Relaxed structures: CoTeI

One point defect at a time was put into a sheet of CoTeI: Co vacancy; I vacancy. The perfect cell has 36 atoms. Its lattice was held, and the atoms relaxed.

A sheet of CoTeI, relaxed in PBEsol:
36
Lattice="-6.583 11.1318 0 -6.583 -11.1318 0 0 0 16.0274" pbc="T T F"
I -5.444 -5.566 6.552
I -12.027 -1.855 6.552
I -5.444 -1.855 6.552
I -12.027 1.855 6.552
I -5.444 1.855 6.552
I -5.444 5.566 6.552
Te -8.746 -7.421 6.777
Te -8.746 -3.711 6.777
Te -8.746 0 6.777
Te -2.163 0 6.777
Te -8.746 3.711 6.777
Te -8.746 7.421 6.777
Co -6.589 -7.421 7.999
Co -9.853 -5.566 8.029
Co -6.589 -3.711 7.999
Co -9.853 -1.855 8.029
Co -3.27 -1.855 8.029
Co -6.589 0 7.999
Co -0.006 0 7.999
Co -9.853 1.855 8.029
Co -3.27 1.855 8.029
Co -6.589 3.711 7.999
Co -9.853 5.566 8.029
Co -6.589 7.421 7.999
Te -7.696 -5.566 9.251
Te -7.696 -1.855 9.251
Te -1.113 -1.855 9.251
Te -7.696 1.855 9.251
Te -1.113 1.855 9.251
Te -7.696 5.566 9.251
I -4.415 -7.421 9.476
I -4.415 -3.711 9.476
I -10.998 0 9.476
I -4.415 0 9.476
I -4.415 3.711 9.476
I -4.415 7.421 9.476

A sheet of CoTeI, relaxed in r2SCAN:
36
Lattice="-6.6608 11.2579 0 -6.6608 -11.2579 0 0 0 16.0274" pbc="T T F"
I -5.515 -5.629 6.506
I -12.176 -1.876 6.506
I -5.515 -1.876 6.506
I -12.176 1.876 6.506
I -5.515 1.876 6.506
I -5.515 5.629 6.506
Te -8.847 -7.505 6.739
Te -8.847 -3.753 6.739
Te -8.847 0 6.739
Te -2.187 0 6.739
Te -8.847 3.753 6.739
Te -8.847 7.505 6.739
Co -6.681 -7.505 8.001
Co -9.955 -5.629 8.026
Co -6.681 -3.753 8.001
Co -9.955 -1.876 8.026
Co -3.294 -1.876 8.026
Co -6.681 0 8.001
Co -0.02 0 8.001
Co -9.955 1.876 8.026
Co -3.294 1.876 8.026
Co -6.681 3.753 8.001
Co -9.955 5.629 8.026
Co -6.681 7.505 8.001
Te -7.789 -5.629 9.288
Te -7.789 -1.876 9.288
Te -1.128 -1.876 9.288
Te -7.789 1.876 9.288
Te -1.128 1.876 9.288
Te -7.789 5.629 9.288
I -4.46 -7.505 9.521
I -4.46 -3.753 9.521
I -11.121 0 9.521
I -4.46 0 9.521
I -4.46 3.753 9.521
I -4.46 7.505 9.521

A neutral Co vacancy in a sheet of CoTeI, 36-atom cell, spin-polarized, relaxed in PBEsol:
35
Lattice="-6.583 11.1318 0 -6.583 -11.1318 0 0 0 16.0274" pbc="T T F"
I -5.501 -9.276 6.546
I -5.415 -1.886 6.533
I -5.391 1.855 6.464
I -5.415 5.596 6.533
I -5.44 -5.576 6.6
I -12.023 -1.845 6.6
Te -8.747 -0.114 6.739
Te -8.747 3.824 6.739
Te -8.701 -7.424 6.783
Te -8.73 -3.701 6.812
Te -2.118 0.003 6.783
Te -8.73 7.411 6.812
Co -6.564 -0.015 7.91
Co -6.564 3.726 7.91
Co -6.567 -7.426 8.05
Co -9.838 -5.574 8.034
Co -6.569 -3.703 8.024
Co -3.255 -1.848 8.034
Co -13.15 0.005 8.05
Co -3.253 1.855 8.013
Co -6.569 7.414 8.024
Co -9.856 -1.819 8.092
Co -9.856 5.53 8.092
Te -7.953 1.855 8.819
Te -7.689 -5.572 9.279
Te -7.659 -1.826 9.257
Te -1.106 -1.849 9.279
Te -1.114 1.855 9.274
Te -7.659 5.537 9.257
I -4.449 0.021 9.431
I -4.449 3.69 9.431
I -4.382 -3.69 9.476
I -4.382 7.4 9.476
I -4.518 -7.287 9.659
I -11.101 -0.134 9.659

A neutral I vacancy in a sheet of CoTeI, 36-atom cell, spin-polarized, relaxed in PBEsol:
35
Lattice="-6.583 11.1318 0 -6.583 -11.1318 0 0 0 16.0274" pbc="T T F"
I -5.436 -5.584 6.584
I -5.429 -1.865 6.568
I -12.019 -1.825 6.586
I -12.019 1.825 6.586
I -5.429 1.865 6.568
I -5.436 5.584 6.584
Te -8.715 -3.756 6.732
Te -8.715 3.756 6.732
Te -8.746 -7.414 6.808
Te -8.76 0 6.751
Te -2.234 0 6.759
Te -8.746 7.414 6.808
Co -9.837 -1.892 7.921
Co -0.064 0 7.9
Co -9.837 1.892 7.921
Co -6.585 -7.425 8.017
Co -9.847 -5.529 8.044
Co -6.6 -3.716 8.001
Co -3.273 -1.85 8.042
Co -6.578 0 7.977
Co -3.273 1.85 8.042
Co -6.6 3.716 8.001
Co -9.847 5.529 8.044
Co -6.585 7.425 8.017
Te -7.74 -1.825 9.215
Te -7.74 1.825 9.215
Te -7.693 -5.56 9.272
Te -1.082 -1.82 9.252
Te -1.082 1.82 9.252
Te -7.693 5.56 9.272
I -4.42 -3.73 9.502
I -10.988 -3.603 9.487
I -4.425 0 9.487
I -10.988 3.603 9.487
I -4.42 3.73 9.502
